Magnetic moments of Cs2CuV3F12 (C2/m)

The starting structure is that of Cs2LiV3F12 (R-3m), with Li replaced by Cu.

VASP relaxed the atoms and the lattice in PBE+U, with PBE PAW potentials (F, V_pv, Cu, Cs_sv), a 520 eV cutoff, Gaussian smearing of 0.05 eV, U = 3.25 eV on V d and 4×4×4 k-points along the computed cell's own vectors. r2SCAN was run once at that geometry, with no U, from the same starting spins. The spins are collinear and spin–orbit coupling is left out, so no moment has an orbital part. An atom's moment is the part within a sphere round it, so the atoms' moments needn't add up to the cell's. In a test, such moments on V to Ni lay typically 0.2 to 0.4 μB from measured ordered moments. In a test, a search of spin orders like the one below ended with antiparallel spins for three in four known antiferromagnets, and with parallel ones for seven in eight ferromagnets.

Computing times, on virtual CPUs of a shared Intel Xeon server
Method | k-points | Work | Runs | Total CPU time
PBE+U (VASP) | 4×4×4 | 1 cell of 18 atoms, relaxed | 10 | 44 h
r2SCAN (VASP) | 4×4×4 | 1 cell of 18 atoms, fixed geometry | 1 | 7.5 h
A total includes any relaxation, mostly from another method's geometry, and further runs for band edges, spin states, other properties or references, whose cells and meshes can differ.

In a metal, r2SCAN tends to overstate moments. The PBE+U formation energy is against the pure elements, each relaxed by the same method but with no U on V. It includes the fitted corrections of Wang et al. (2021) that the Materials Project uses: −0.462 eV for each F and −1.700 eV for each V. In a test on known compounds, such values lay typically 0.05 eV per atom from measured enthalpies, and over 0.18 in one case of ten. It doesn't show whether the crystal is stable against other compounds.

The crystal is monoclinic, C2/m (No. 12), with a = 12.897 Å, b = 7.523 Å, c = 7.717 Å, β = 125.0°. These and the sites are of the conventional cell, and the computed one has 18 atoms.

Element | Site | Position | Spin moment in PBE+U (μB) | Spin moment in r2SCAN (μB)
F | 8j | 0.3836, 0.3054, 0.3082 | 0.00 | 0.00
F | 8j | 0.1314, 0.2029, 0.0750 | −0.02 | −0.02
F | 4i | 0.0877, 0, 0.3649 | 0.00 | 0.00
F | 4i | 0.3159, 0, 0.0681 | 0.00 | 0.00
V | 4e | 1/4, 1/4, 0 | 2.04 | 2.06
V | 2c | 0, 0, 1/2 | −1.90 | −1.84
Cu | 2a | 0, 0, 0 | −0.26 | −0.41
Cs | 4i | 0.6223, 0, 0.3684 | 0.00 | 0.00

Property | Method and value
Net spin moment of the 18-atom cell | PBE+U gives 2.00 μB, r2SCAN gives 2.02 μB
Formation energy | PBE+U gives −3.015 eV/atom
Volume | PBE+U gives 17.03 Å³ per atom

In PBE+U the state given has antiparallel spins that don't cancel, and no gap or one of under 0.1 eV. Its spins started with sizes of 3 μB on V. The crystal was first relaxed from a start with parallel spins, and one other pattern of signs was then tried at that geometry. That lay 23 meV per atom of V below the first state, so it was relaxed in its turn and is the one given. The first had parallel spins, with a net moment of 6.36 μB for this cell. An order that wasn't tried may lie lower. The relaxation kept the symmetry of the atoms and their starting spins. Any distortions of under 0.02 Å were then averaged out. The crystal started in the space group R-3m and ended in C2/m. That change may belong to this one state at 0 K, and need not be seen in a sample.